Relaxed structures: HfTi3O8

Biaxial strain was applied to HfTi3O8 in the (001) plane. Positive strain is tensile. Indices refer to the conventional cell of the ordered crystal (Cm). On the tetragonal axes of the simpler crystal in which Ti and Hf aren't told apart, (001) is of the type {110}. The atoms and the rest of the lattice relaxed, so that the only stress is the imposed one.

HfTi3O8 (Cm), relaxed in PBEsol:
{"group": "Cm", "cell": {"a": 12.491, "b": 3.834, "c": 8.722, "beta": 134.26}, "sites": [["Hf", "2a", 0.2044, 0.5, 0.7095], ["O", "2a", 0.0013, 0.5, 0.6559], ["O", "2a", 0.0013, 0.5, 0.3487], ["O", "2a", 0.1412, 0, 0.6403], ["O", "2a", 0.1593, 0, 0.9967], ["O", "2a", 0.1617, 0, 0.3189], ["O", "2a", 0.3446, 0.5, 0.6775], ["O", "2a", 0.3485, 0.5, 0.02], ["O", "2a", 0.3492, 0.5, 0.3506], ["Ti", "2a", 0.0051, 0, 0.297], ["Ti", "2a", 0.2881, 0, 0.283], ["Ti", "2a", 0.4954, 0.5, 0.702]]}

HfTi3O8 (Cm), +1.2% biaxial strain in the (001) plane, relaxed in PBEsol:
{"group": "Cm", "cell": {"a": 12.352, "b": 3.881, "c": 8.735, "beta": 133.65}, "sites": [["Hf", "2a", 0.2028, 0.5, 0.7015], ["O", "2a", 0.0031, 0.5, 0.6585], ["O", "2a", 0.1427, 0, 0.6448], ["O", "2a", 0.1594, 0, 0.0033], ["O", "2a", 0.1618, 0, 0.325], ["O", "2a", 0.3442, 0.5, 0.6698], ["O", "2a", 0.3488, 0.5, 0.0129], ["O", "2a", 0.349, 0.5, 0.3448], ["O", "2a", 0.4997, 0, 0.3471], ["Ti", "2a", 0.0052, 0, 0.7141], ["Ti", "2a", 0.2886, 0, 0.2898], ["Ti", "2a", 0.4946, 0.5, 0.2884]]}

HfTi3O8 (Cm), +2.4% biaxial strain in the (001) plane, relaxed in PBEsol:
{"group": "Cm", "cell": {"a": 12.225, "b": 3.927, "c": 8.762, "beta": 133.12}, "sites": [["Hf", "2a", 0.2984, 0, 0.2995], ["O", "2a", 0.0017, 0.5, 0.653], ["O", "2a", 0.1492, 0, 0.9888], ["O", "2a", 0.1521, 0, 0.6599], ["O", "2a", 0.1581, 0, 0.3362], ["O", "2a", 0.3368, 0.5, 0.6718], ["O", "2a", 0.3418, 0.5, 0.9952], ["O", "2a", 0.3558, 0.5, 0.3515], ["O", "2a", 0.495, 0, 0.3373], ["Ti", "2a", 0.009, 0, 0.7155], ["Ti", "2a", 0.2109, 0.5, 0.7106], ["Ti", "2a", 0.4913, 0.5, 0.2807]]}

HfTi3O8 (Cm), +3.6% biaxial strain in the (001) plane, relaxed in PBEsol:
{"group": "Cm", "cell": {"a": 12.108, "b": 3.973, "c": 8.799, "beta": 132.66}, "sites": [["Hf", "2a", 0.3, 0, 0.3021], ["O", "2a", 0.0029, 0.5, 0.6531], ["O", "2a", 0.1485, 0, 0.9918], ["O", "2a", 0.1539, 0, 0.6661], ["O", "2a", 0.1592, 0, 0.3407], ["O", "2a", 0.3358, 0.5, 0.6691], ["O", "2a", 0.3423, 0.5, 0.9923], ["O", "2a", 0.3542, 0.5, 0.3468], ["O", "2a", 0.4927, 0, 0.3326], ["Ti", "2a", 0.0134, 0, 0.7213], ["Ti", "2a", 0.2102, 0.5, 0.7103], ["Ti", "2a", 0.4867, 0.5, 0.2738]]}

HfTi3O8 (Cm), +3.6% biaxial strain in the (001) plane, other dimensions held, relaxed in PBEsol:
{"group": "Cm", "cell": {"a": 12.494, "b": 3.973, "c": 8.876, "beta": 133.21}, "sites": [["Hf", "2a", 0.301, 0, 0.3049], ["O", "2a", 0.1509, 0, 0.9902], ["O", "2a", 0.1514, 0, 0.6624], ["O", "2a", 0.1522, 0, 0.325], ["O", "2a", 0.3398, 0.5, 0.6783], ["O", "2a", 0.3415, 0.5, 0.9943], ["O", "2a", 0.355, 0.5, 0.3482], ["O", "2a", 0.4921, 0, 0.3349], ["O", "2a", 0.4976, 0, 0.6507], ["Ti", "2a", 0.013, 0, 0.7208], ["Ti", "2a", 0.215, 0.5, 0.7125], ["Ti", "2a", 0.4905, 0.5, 0.2777]]}
